Relaxed structures: Ge11Si

One point defect at a time was put into Ge11Si: Ge vacancy (site 2 of 11); Ge vacancy (site 5 of 11); Si-on-Ge antisite (site 11 of 11). The perfect cell has 24 atoms. Its lattice was held, and the atoms relaxed.

A neutral Ge vacancy (site 2 of 11) in Ge11Si (P1), 24-atom cell, spin-polarized, relaxed in PBE:
23
Lattice="-0.0047 -8.1276 -0.0083 -2.3342 -4.0584 6.6103 -8.1947 2.0204 -6.6245" pbc="T T T"
Ge -5.861 -6.103 -3.328
Ge -5.841 -2.034 -3.27
Ge -7.082 -8.129 -2.517
Ge -3.512 -6.096 -2.485
Ge -7.028 -4.072 -2.457
Ge -3.478 -2.025 -2.358
Si -7.036 -8.161 -0.054
Ge -10.509 -6.133 -0.044
Ge -3.564 -6.087 0.003
Si -6.994 -4.042 -0.013
Ge -0.085 -0.08 0.01
Ge -3.203 -2.012 0.166
Ge -4.687 -8.176 0.781
Ge -8.107 -6.098 0.809
Ge -1.2 -6.11 0.82
Ge -4.661 -3.998 0.797
Ge -8.203 -2.049 0.777
Ge -1.24 -2.023 3.15
Ge -4.733 -8.096 3.276
Ge -1.187 -6.072 3.31
Ge -4.72 -4.079 3.283
Ge -2.368 -8.12 4.084
Ge -2.379 -4.044 4.11

A neutral Ge vacancy (site 5 of 11) in Ge11Si (P1), 24-atom cell, spin-polarized, relaxed in PBE:
23
Lattice="-0.0047 -8.1276 -0.0083 -2.3342 -4.0584 6.6103 -8.1947 2.0204 -6.6245" pbc="T T T"
Ge -5.974 -6.1 -3.586
Ge -5.883 -2.027 -3.288
Ge -3.62 -6.1 -2.589
Ge -7.06 -8.1 -2.488
Ge -7.044 -4.092 -2.49
Ge -3.524 -2.037 -2.485
Si -7.045 -8.053 -0.058
Ge -3.525 -6.124 -0.071
Si -6.966 -4.199 -0.066
Ge -0.051 -4.057 0.011
Ge -3.498 -2.011 -0.001
Ge -10.165 -10.155 0.203
Ge -4.766 -8.129 0.781
Ge -1.122 -6.155 0.822
Ge -8.21 -6.1 0.808
Ge -4.679 -4.072 0.827
Ge -1.111 -1.965 0.849
Ge -4.706 -8.131 3.28
Ge -1.215 -6.064 3.315
Ge -4.67 -4.057 3.348
Ge -1.207 -2.055 3.332
Ge -2.353 -8.124 4.13
Ge -2.304 -4.058 4.295

A neutral Si-on-Ge antisite (site 11 of 11) in Ge11Si (P1), 24-atom cell, relaxed in PBE:
24
Lattice="-0.0047 -8.1276 -0.0083 -2.3342 -4.0584 6.6103 -8.1947 2.0204 -6.6245" pbc="T T T"
Ge -9.363 -8.138 -3.314
Ge -5.871 -6.073 -3.306
Ge -9.315 -4.072 -3.293
Ge -5.874 -2.069 -3.305
Ge -7.022 -8.133 -2.461
Ge -3.513 -6.093 -2.486
Si -7.018 -4.069 -2.457
Ge -3.523 -2.04 -2.486
Si -7.023 -4.069 -0.05
Si -7.024 -8.132 -0.018
Ge -10.522 -6.104 -0.021
Ge -3.516 -6.099 0
Ge -10.521 -2.038 -0.018
Ge -3.52 -2.036 -0.002
Ge -4.723 -8.129 0.794
Ge -8.155 -6.1 0.786
Ge -1.159 -6.095 0.837
Ge -4.727 -4.065 0.787
Ge -8.151 -2.034 0.79
Ge -1.164 -2.032 0.83
Ge -4.683 -8.123 3.285
Ge -4.699 -4.067 3.282
Ge -2.336 -8.118 4.118
Ge -2.345 -4.065 4.119
